Relaxed structures: LiZnNbO4

In LiZnNbO4, one Nb atom in 4 was replaced by Ti or Ta. All runs used one cell of 28 atoms, in which the atoms and the lattice relaxed.

LiZnNbO4 (P4122), relaxed in PBEsol (VASP):
{"group": "P4_122", "cell": {"a": 6.064, "c": 8.347}, "sites": [["Li", "4a", 0, 0.2185, 0.5], ["Nb", "4b", 0.2146, 0.5, 0.25], ["O", "8d", 0.0171, 0.2631, 0.247], ["O", "8d", 0.2664, 0.4815, 0.4843], ["Zn", "4c", 0.2581, 0.2581, 0.875]]}

Ti substituting for Nb in LiZnNbO4 (P4122), 1 in 4, spin-polarized, relaxed in PBEsol (VASP):
28
Lattice="6.0407 0 0.0035 0 6.0343 0 0.0048 0 8.3141" pbc="T T T"
Li 0 4.708 0
Nb 3.02 4.731 0.002
O 4.453 5.934 0.025
O 1.609 3.123 0.133
Zn 4.462 1.555 1.063
O 2.915 4.414 1.956
O 0.091 1.565 2.06
Nb 1.299 2.99 2.108
O 0.103 4.442 2.119
Li 1.341 6.029 2.125
O 2.895 1.61 2.218
Zn 4.48 4.523 3.151
O 1.616 2.914 4.042
O 4.424 0.134 4.143
O 1.622 0.134 4.174
Li 0.002 1.287 4.157
Ti 3.023 1.323 4.159
O 4.429 2.914 4.276
Zn 1.566 4.523 5.167
O 3.15 1.61 6.1
Nb 4.746 2.99 6.209
O 5.943 4.442 6.199
Li 4.705 6.029 6.193
O 5.955 1.565 6.257
O 3.131 4.414 6.361
Zn 1.584 1.555 7.254
O 4.437 3.123 8.184
O 1.593 5.934 8.293

Ta substituting for Nb in LiZnNbO4 (P4122), 1 in 4, relaxed in PBEsol (VASP):
28
Lattice="6.0655 0 0.0013 0 6.0655 0 0.0018 0 8.354" pbc="T T T"
Li 0 4.749 0
Nb 3.033 4.766 0.001
O 4.47 5.961 0.024
O 1.613 3.144 0.13
Zn 4.499 1.562 1.046
O 2.921 4.444 1.954
O 0.104 1.594 2.061
Nb 1.297 3.032 2.077
O 0.101 4.466 2.117
Li 1.33 6.061 2.104
O 2.919 1.613 2.213
Zn 4.495 4.514 3.141
O 1.624 2.92 4.044
O 1.596 0.106 4.198
O 4.471 0.106 4.157
Li 0.001 1.298 4.177
Ta 3.034 1.334 4.178
O 4.443 2.92 4.311
Zn 1.572 4.514 5.214
O 3.149 1.613 6.143
O 5.967 4.466 6.239
O 5.964 1.594 6.294
Nb 4.77 3.032 6.278
Li 4.737 6.061 6.251
O 3.146 4.444 6.402
Zn 1.568 1.562 7.309
O 4.454 3.144 8.225
O 1.597 5.961 8.331
